Relaxed structures: Ru4Cu3Al3

Films of Ru4Cu3Al3 with (100) faces were cut to different thicknesses. Each has the bulk's composition, and bare surfaces. Indices refer to the conventional cell of the ordered crystal (C2/m). On the tetragonal axes of the simpler crystal in which Al and Cu aren't told apart, (100) is of the type {001}. The in-plane lattice was held at the bulk's, and all atoms relaxed.

Ru4Cu3Al3 (C2/m), relaxed in PBEsol (VASP):
{"group": "C2/m", "cell": {"a": 14.88, "b": 2.971, "c": 5.933, "beta": 102.08}, "sites": [["Al", "2a", 0, 0, 0], ["Al", "4i", 0.1945, 0, 0.6117], ["Cu", "2c", 0, 0, 0.5], ["Cu", "4i", 0.2051, 0, 0.0976], ["Ru", "4i", 0.0968, 0.5, 0.8042], ["Ru", "4i", 0.1046, 0.5, 0.3007]]}

The (100) surface of Ru4Cu3Al3 (C2/m), 7.3 Å film, relaxed in r2SCAN (VASP):
10
Lattice="2.9734 0 0 0 5.9683 0 0 0 18.9656" pbc="T T F"
Cu 1.487 1.565 6.575
Al 1.487 4.549 6.766
Ru 0 0.104 8.021
Ru 0 3.025 8.021
Al 1.487 1.565 9.483
Cu 1.487 4.549 9.483
Ru 0 0.104 10.944
Ru 0 3.025 10.944
Al 1.487 4.549 12.2
Cu 1.487 1.565 12.391

The (100) surface of Ru4Cu3Al3 (C2/m), 7.3 Å film, relaxed in PBEsol (VASP):
10
Lattice="2.9712 0 0 0 5.9331 0 0 0 18.9656" pbc="T T F"
Cu 1.486 1.555 6.584
Al 1.486 4.522 6.753
Ru 0 0.104 8.027
Ru 0 3.007 8.027
Al 1.486 1.555 9.483
Cu 1.486 4.522 9.483
Ru 0 0.104 10.939
Ru 0 3.007 10.939
Al 1.486 4.522 12.212
Cu 1.486 1.556 12.382

The (100) surface of Ru4Cu3Al3 (C2/m), 14.5 Å film, relaxed in r2SCAN (VASP):
20
Lattice="2.9734 0 0 0 5.9683 0 0 0 26.238" pbc="T T F"
Cu 1.487 1.636 6.575
Al 1.487 4.513 6.744
Ru 0 0.102 7.94
Ru 0 3.042 8.064
Al 1.487 1.478 9.484
Cu 1.487 4.614 9.484
Ru 0 3.035 10.846
Ru 0 0.095 11.041
Al 1.487 4.471 12.321
Cu 1.487 1.653 12.457
Cu 0 3.041 13.781
Al 0 0.223 13.917
Ru 1.487 4.599 15.197
Ru 1.487 1.659 15.392
Cu 0 0.08 16.754
Al 0 3.216 16.754
Ru 1.487 1.652 18.174
Ru 1.487 4.592 18.298
Al 0 0.181 19.494
Cu 0 3.058 19.663

The (100) surface of Ru4Cu3Al3 (C2/m), 14.5 Å film, relaxed in PBEsol (VASP):
20
Lattice="2.9712 0 0 0 5.9331 0 0 0 26.238" pbc="T T F"
Cu 1.486 1.644 6.594
Al 1.486 4.475 6.743
Ru 0 0.104 7.939
Ru 0 3.022 8.096
Al 1.486 1.45 9.497
Cu 1.486 4.597 9.491
Ru 0 3.02 10.837
Ru 0 0.089 11.063
Al 1.486 4.429 12.336
Cu 1.486 1.657 12.446
Cu 0 3.009 13.791
Al 0 0.237 13.902
Ru 1.486 4.578 15.175
Ru 1.486 1.647 15.401
Cu 0 0.07 16.747
Al 0 3.216 16.741
Ru 1.486 1.645 18.142
Ru 1.486 4.562 18.299
Al 0 0.191 19.495
Cu 0 3.023 19.644

The (100) surface of Ru4Cu3Al3 (C2/m), 21.8 Å film, relaxed in r2SCAN (VASP):
30
Lattice="2.9734 0 0 0 5.9683 0 0 0 33.5103" pbc="T T F"
Cu 1.487 1.637 6.584
Al 1.487 4.5 6.728
Ru 0 0.082 7.928
Ru 0 3.046 8.069
Al 1.487 1.46 9.459
Cu 1.487 4.614 9.491
Ru 0 3.01 10.829
Ru 0 0.107 11.049
Al 1.487 4.456 12.278
Cu 1.487 1.671 12.479
Cu 0 3.098 13.784
Al 0 0.183 13.893
Ru 1.487 4.609 15.244
Ru 1.487 1.645 15.332
Cu 0 0.145 16.755
Al 0 3.129 16.755
Ru 1.487 4.614 18.178
Ru 1.487 1.65 18.266
Al 0 0.108 19.618
Cu 0 3.161 19.726
Cu 1.487 4.588 21.031
Al 1.487 1.802 21.232
Ru 0 0.183 22.462
Ru 0 3.248 22.681
Cu 1.487 1.644 24.019
Al 1.487 4.799 24.051
Ru 0 3.212 25.442
Ru 0 0.208 25.583
Al 1.487 1.759 26.783
Cu 1.487 4.622 26.927

The (100) surface of Ru4Cu3Al3 (C2/m), 21.8 Å film, relaxed in PBEsol (VASP):
30
Lattice="2.9712 0 0 0 5.9331 0 0 0 33.5103" pbc="T T F"
Cu 1.486 1.629 6.606
Al 1.486 4.451 6.719
Ru 0 0.066 7.928
Ru 0 3.023 8.101
Al 1.486 1.422 9.461
Cu 1.486 4.586 9.507
Ru 0 2.974 10.826
Ru 0 0.106 11.073
Al 1.486 4.408 12.282
Cu 1.486 1.671 12.491
Cu 0 3.079 13.807
Al 0 0.182 13.891
Ru 1.486 1.634 15.337
Ru 1.486 4.583 15.253
Cu 0 0.144 16.755
Al 0 3.111 16.755
Ru 1.486 4.588 18.174
Ru 1.486 1.638 18.258
Al 0 0.106 19.62
Cu 0 3.143 19.703
Cu 1.486 4.551 21.019
Al 1.486 1.814 21.228
Ru 0 0.182 22.438
Ru 0 3.248 22.684
Cu 1.486 1.635 24.003
Al 1.486 4.799 24.049
Ru 0 3.199 25.41
Ru 0 0.223 25.582
Al 1.486 1.771 26.791
Cu 1.486 4.593 26.905
